Relaxed structures: CSi7

A uniaxial stress strained CSi7 along [11-20]. Positive strain is tensile. The atoms and the rest of the lattice relaxed, so that the only stress is the imposed one.

CSi7 (R3), -0.5% uniaxial strain along [11-20], relaxed in PBEsol (VASP):
8
Lattice="-4.355 1.8778 2.5288 4.3535 1.8746 2.5287 -0.0006 1.8819 -5.0617" pbc="T T T"
Si 2.173 2.322 -2.204
Si -1.035 1.357 -1.662
Si -2.993 2.328 -0.793
Si 1.953 1.356 -0.073
C 0 1.067 0.001
Si 0.001 4.798 -0.009
Si -0.919 1.351 1.732
Si 0.815 2.323 2.996

CSi7 (R3), -1% uniaxial strain along [11-20], relaxed in PBEsol (VASP):
8
Lattice="-4.3339 1.8796 2.5308 4.3309 1.8735 2.5303 -0.001 1.8876 -5.0693" pbc="T T T"
Si 2.16 2.321 -2.205
Si -1.027 1.362 -1.664
Si -2.985 2.333 -0.794
Si 1.947 1.36 -0.073
C 0 1.068 0.001
Si 0.001 4.806 -0.017
Si -0.922 1.349 1.73
Si 0.814 2.323 2.997

CSi7 (R3), -1.5% uniaxial strain along [11-20], relaxed in PBEsol (VASP):
8
Lattice="-4.3133 1.8821 2.5331 4.3077 1.8717 2.5313 -0.0012 1.8933 -5.0765" pbc="T T T"
Si 2.146 2.32 -2.207
Si -1.018 1.366 -1.667
Si -2.977 2.337 -0.796
Si 1.942 1.364 -0.072
C 0 1.07 0.002
Si 0 4.814 -0.024
Si -0.925 1.347 1.729
Si 0.812 2.323 2.999

CSi7 (R3), -1.5% uniaxial strain along [11-20], other dimensions held, relaxed in PBEsol (VASP):
8
Lattice="-4.3105 1.8763 2.5266 4.3105 1.8763 2.5266 0 1.8763 -5.0531" pbc="T T T"
Si 2.15 2.308 -2.198
Si -1.012 1.357 -1.667
Si -2.969 2.32 -0.789
Si 1.942 1.361 -0.059
C 0 1.072 0.003
Si 0.005 4.801 -0.009
Si -0.927 1.35 1.724
Si 0.811 2.318 2.995
